Orthorhombic NiCdSn8 from first principles

This crystal was modelled from PdCdSn8 (C2; itself made from AuSn4 by substitution) by replacing Pd by Ni.

Method
PBEsol: plane-wave DFT (VASP), gave the structure
PET-OMat-S: machine-learned potential, relaxed for itself
LAK: meta-GGA DFT (VASP), relaxed for itself

Computing times, on virtual CPUs of a shared server
Method | k-points | One run
PBEsol (VASP) | 6×6×5 | 4.1 min on 2 CPUs
LAK (VASP) | 6×6×5 | 3.1 min on 12 CPUs
PET-OMat-S | n/a | under 1 s on 1 CPU
One run is the wall time to compute the 10-atom cell from scratch, at fixed geometry with those k-points, plus any analysis of its bands, orbitals and charges, which differs between methods.

The density of states is a broadened average over interpolated bands, and can be 20% or more from the value at the Fermi level itself. The properties listed below are for a state with no moment on Ni.

Structure
The crystal is orthorhombic (C222). Its primitive cell in POSCAR format:
NiCdSn8
1.0
3.2732 -5.6863 0
3.2732 5.6863 0
0 0 6.5591
Ni Cd Sn
1 1 8
Direct
0.008 0.992 0
0.508 0.492 0.5
0.5667 0.7971 0.8533
0.2029 0.4333 0.1467
0.0163 0.2634 0.6874
0.7366 0.9837 0.3126
0.9998 0.7205 0.6874
0.2795 0.0002 0.3126
0.4494 0.1868 0.8533
0.8132 0.5506 0.1467

Properties
Formation energy (eV/atom): PBEsol gives −0.063, PET-OMat-S gives −0.015
Volume per atom (Å³): PBEsol gives 24.42, PET-OMat-S gives 25.97, LAK gives 27.91
Density of states at E_F (states/eV per atom): PBEsol gives 0.48, LAK gives 0.50

It has no band gap in PBEsol.

Stability
At 0 K, PET-OMat-S finds a vibration that is very soft or unstable.